Relaxed structures: Ta2InC

In Ta2InC, every In atom was replaced by Al, Zn or Ge. Each began in the structure of Ta2InC, and the atoms and the lattice relaxed within its symmetry.

Ta2InC (R3m), relaxed in mBEEF (VASP):
{"group": "R3m", "cell": {"a": 3.118, "c": 21.642}, "sites": [["C", "3a", 0, 0, 0.3912], ["In", "3a", 0, 0, 0.5585], ["Ta", "3a", 0, 0, 0.0027], ["Ta", "3a", 0, 0, 0.7799]]}

Ta2InC (R3m), relaxed in LDA (SIESTA):
{"group": "R3m", "cell": {"a": 3.1, "c": 21.531}, "sites": [["C", "3a", 0, 0, 0.3913], ["In", "3a", 0, 0, 0.5585], ["Ta", "3a", 0, 0, 0.0021], ["Ta", "3a", 0, 0, 0.7805]]}

Ta2AlC (R3m), relaxed in HSE06 (our DFT code):
{"group": "R3m", "cell": {"a": 3.07, "c": 20.96}, "sites": [["Al", "3a", 0, 0, 0.4411], ["C", "3a", 0, 0, 0.609], ["Ta", "3a", 0, 0, 0.0016], ["Ta", "3a", 0, 0, 0.2159]]}

Ta2ZnC (R3m), relaxed in PBEsol (our DFT code):
{"group": "R3m", "cell": {"a": 3.077, "c": 20.54}, "sites": [["C", "3a", 0, 0, 0.391], ["Ta", "3a", 0, 0, 0.7841], ["Ta", "3a", 0, 0, 0.9986], ["Zn", "3a", 0, 0, 0.5587]]}

Ta2ZnC (R3m), relaxed in HSE06 (our DFT code):
{"group": "R3m", "cell": {"a": 3.082, "c": 20.899}, "sites": [["C", "3a", 0, 0, 0.609], ["Ta", "3a", 0, 0, 0.0005], ["Ta", "3a", 0, 0, 0.2167], ["Zn", "3a", 0, 0, 0.4413]]}

Ta2GeC (R3m), relaxed in PBEsol (our DFT code):
{"group": "R3m", "cell": {"a": 3.193, "c": 18.872}, "sites": [["C", "3a", 0, 0, 0.3905], ["Ge", "3a", 0, 0, 0.5587], ["Ta", "3a", 0, 0, 0.7874], ["Ta", "3a", 0, 0, 0.9958]]}

Ta2GeC (R3m), relaxed in r2SCAN+rVV10 (our DFT code):
{"group": "R3m", "cell": {"a": 3.218, "c": 18.714}, "sites": [["C", "3a", 0, 0, 0.3901], ["Ge", "3a", 0, 0, 0.5588], ["Ta", "3a", 0, 0, 0.7882], ["Ta", "3a", 0, 0, 0.9953]]}

Ta2GeC (R3m), relaxed in mBEEF (VASP):
{"group": "R3m", "cell": {"a": 3.179, "c": 18.809}, "sites": [["C", "3a", 0, 0, 0.3904], ["Ge", "3a", 0, 0, 0.5588], ["Ta", "3a", 0, 0, 0.7874], ["Ta", "3a", 0, 0, 0.9958]]}

Ta2GeC (R3m), relaxed in HSE06 (our DFT code):
{"group": "R3m", "cell": {"a": 3.216, "c": 18.767}, "sites": [["C", "3a", 0, 0, 0.3902], ["Ge", "3a", 0, 0, 0.5588], ["Ta", "3a", 0, 0, 0.7876], ["Ta", "3a", 0, 0, 0.9958]]}

Ta2GeC (R3m), relaxed in LDA (SIESTA):
{"group": "R3m", "cell": {"a": 3.177, "c": 18.711}, "sites": [["C", "3a", 0, 0, 0.3905], ["Ge", "3a", 0, 0, 0.5588], ["Ta", "3a", 0, 0, 0.7875], ["Ta", "3a", 0, 0, 0.9957]]}

Ta2AlC (R3m), held on the lattice of Ta2InC, relaxed in r2SCAN (our DFT code):
{"group": "R3m", "cell": {"a": 3.131, "c": 21.866}, "sites": [["Al", "3a", 0, 0, 0.5592], ["C", "3a", 0, 0, 0.3909], ["Ta", "3a", 0, 0, 0.7829], ["Ta", "3a", 0, 0, 0.9995]]}

Ta2AlC (R3m), held on the lattice of Ta2InC, relaxed in PBEsol (our DFT code):
{"group": "R3m", "cell": {"a": 3.123, "c": 21.653}, "sites": [["Al", "3a", 0, 0, 0.559], ["C", "3a", 0, 0, 0.391], ["Ta", "3a", 0, 0, 0.7826], ["Ta", "3a", 0, 0, 0.9998]]}

Ta2AlC (R3m), held on the lattice of Ta2InC, relaxed in HSE06 (our DFT code):
{"group": "R3m", "cell": {"a": 3.126, "c": 21.826}, "sites": [["Al", "3a", 0, 0, 0.4408], ["C", "3a", 0, 0, 0.6091], ["Ta", "3a", 0, 0, 0.2178], ["Ta", "3a", 0, 0, 0.9999]]}
